Relaxed structures: Pt3S2Se4

One point defect at a time was put into Pt3S2Se4: Se vacancy (site 2 of 2); Pt-on-Se antisite (site 2 of 2); H interstitial. The perfect cell has 36 atoms. Its lattice was held, and the atoms relaxed.

A neutral Se vacancy (site 2 of 2) in Pt3S2Se4 (P-3m1), 36-atom cell, relaxed in PBE+D3(BJ):
{"group": "P3m1", "cell": {"a": 7.414, "c": 14.333}, "sites": [["Pt", "1a", 0, 0, 0.1554], ["Pt", "1a", 0, 0, 0.4975], ["Pt", "1a", 0, 0, 0.847], ["Pt", "3d", 0.0057, 0.5029, 0.1541], ["Pt", "3d", 0.5001, 0.0002, 0.4991], ["Pt", "3d", 0.5002, 0.0005, 0.8451], ["S", "1b", "1/3", "2/3", 0.9266], ["S", "1c", "2/3", "1/3", 0.076], ["S", "3d", 0.1703, 0.3406, 0.0774], ["S", "3d", 0.3372, 0.1686, 0.9276], ["Se", "1b", "1/3", "2/3", 0.5906], ["Se", "1c", "2/3", "1/3", 0.4075], ["Se", "1c", "2/3", "1/3", 0.7543], ["Se", "3d", 0.1663, 0.3327, 0.756], ["Se", "3d", 0.168, 0.3359, 0.4058], ["Se", "3d", 0.3317, 0.1659, 0.5899], ["Se", "3d", 0.3346, 0.1673, 0.2448]]}

A neutral Pt-on-Se antisite (site 2 of 2) in Pt3S2Se4 (P-3m1), 36-atom cell, relaxed in PBE+D3(BJ):
{"group": "P3m1", "cell": {"a": 7.414, "c": 14.333}, "sites": [["Pt", "1a", 0, 0, 0.2683], ["Pt", "1c", "2/3", "1/3", 0.1572], ["Pt", "1c", "2/3", "1/3", 0.4919], ["Pt", "1c", "2/3", "1/3", 0.8456], ["Pt", "3d", 0.1653, 0.3305, 0.1578], ["Pt", "3d", 0.1667, 0.3333, 0.8445], ["Pt", "3d", 0.1668, 0.3335, 0.4981], ["S", "1a", 0, 0, 0.9262], ["S", "1b", "1/3", "2/3", 0.0749], ["S", "3d", 0.002, 0.501, 0.9265], ["S", "3d", 0.3273, 0.1636, 0.0791], ["Se", "1a", 0, 0, 0.59], ["Se", "1b", "1/3", "2/3", 0.4062], ["Se", "1b", "1/3", "2/3", 0.7534], ["Se", "3d", 0.0011, 0.5005, 0.2466], ["Se", "3d", 0.3165, 0.1583, 0.4007], ["Se", "3d", 0.3339, 0.1669, 0.7551], ["Se", "3d", 0.502, 0.004, 0.587]]}

A neutral H interstitial in Pt3S2Se4 (P-3m1), 36-atom cell, relaxed in PBE+D3(BJ):
37
Lattice="3.7071 -6.4208 0 3.7071 6.4208 0 0 0 14.3328" pbc="T T T"
S 3.687 -2.209 1.029
S 1.834 1 1.029
S 5.508 0.982 1.044
S 3.701 4.219 1.019
Pt 3.672 -0.078 2.209
Pt 1.841 3.145 2.185
Pt 5.54 3.142 2.193
Pt 3.688 6.35 2.193
Se 3.695 -4.345 3.479
Se 1.809 -1.154 3.504
Se 5.541 -1.133 3.476
Se 3.693 2.068 3.476
Se 3.742 -2.166 5.792
Se 1.899 1.026 5.792
Se 5.621 1.047 5.759
Se 3.737 4.24 5.786
Pt 1.893 -3.248 7.092
Pt 0.037 -0.034 7.092
Pt 3.765 -0.024 7.088
Pt 1.888 3.172 7.103
Se 3.738 -4.32 8.413
Se 1.893 -1.105 8.41
Se 5.602 -1.103 8.407
Se 3.749 2.105 8.407
Se 3.974 4.377 10.581
Se 5.601 1.035 10.713
Se 3.809 -2.19 10.763
Se 1.911 1.096 10.763
Pt 2.067 3.276 11.924
Pt 1.913 -3.245 12.026
Pt 0.049 -0.018 12.026
Pt 3.764 -0.025 12.024
H 4.632 -3.804 13.078
S 1.911 -1.095 13.193
S 5.643 -1.114 13.156
S 3.76 2.146 13.156
S 3.381 -4.527 13.426
